Relaxed structures: AgCu2SbS4

In AgCu2SbS4, every S atom was replaced by O or Te. Each began in the structure of AgCu2SbS4, and the atoms and the lattice relaxed within its symmetry.

AgCu2SbS4 (I-42m), relaxed in PBEsol (our DFT code):
{"group": "I-42m", "cell": {"a": 5.498, "c": 10.718}, "sites": [["Ag", "2a", 0, 0, 0], ["Cu", "4d", 0, 0.5, 0.25], ["S", "8i", 0.2455, 0.2455, 0.6409], ["Sb", "2b", 0, 0, 0.5]]}

AgCu2SbS4 (I-42m), relaxed in B1WC (VASP):
{"group": "I-42m", "cell": {"a": 5.538, "c": 10.565}, "sites": [["Ag", "2a", 0, 0, 0], ["Cu", "4d", 0, 0.5, 0.25], ["S", "8i", 0.2397, 0.2397, 0.638], ["Sb", "2b", 0, 0, 0.5]]}

AgCu2SbS4 (I-42m), relaxed in LDA (CP2K):
{"group": "I-42m", "cell": {"a": 5.452, "c": 10.692}, "sites": [["Ag", "2a", 0, 0, 0], ["Cu", "4d", 0, 0.5, 0.25], ["S", "8i", 0.2474, 0.2474, 0.6414], ["Sb", "2b", 0, 0, 0.5]]}

AgCu2SbO4 (I-42m), unstable to distortion according to a learned potential, relaxed in r2SCAN (our DFT code) (doubtful: it relaxed to a cell whose proportions differ from the given one's by over 8%):
{"group": "I-42m", "cell": {"a": 5.264, "c": 7.795}, "sites": [["Ag", "2a", 0, 0, 0], ["Cu", "4d", 0, 0.5, 0.25], ["O", "8i", 0.2086, 0.2086, 0.6464], ["Sb", "2b", 0, 0, 0.5]]}

AgCu2SbO4 (I-42m), unstable to distortion according to a learned potential, relaxed in B1WC (VASP):
{"group": "I-42m", "cell": {"a": 5.182, "c": 7.954}, "sites": [["Ag", "2a", 0, 0, 0], ["Cu", "4d", 0, 0.5, 0.25], ["O", "8i", 0.2118, 0.2118, 0.6401], ["Sb", "2b", 0, 0, 0.5]]}

AgCu2SbTe4 (I-42m), relaxed in LDA (CP2K):
{"group": "I-42m", "cell": {"a": 6.126, "c": 12.153}, "sites": [["Ag", "2a", 0, 0, 0], ["Cu", "4d", 0, 0.5, 0.25], ["Sb", "2b", 0, 0, 0.5], ["Te", "8i", 0.2423, 0.2423, 0.1424]]}
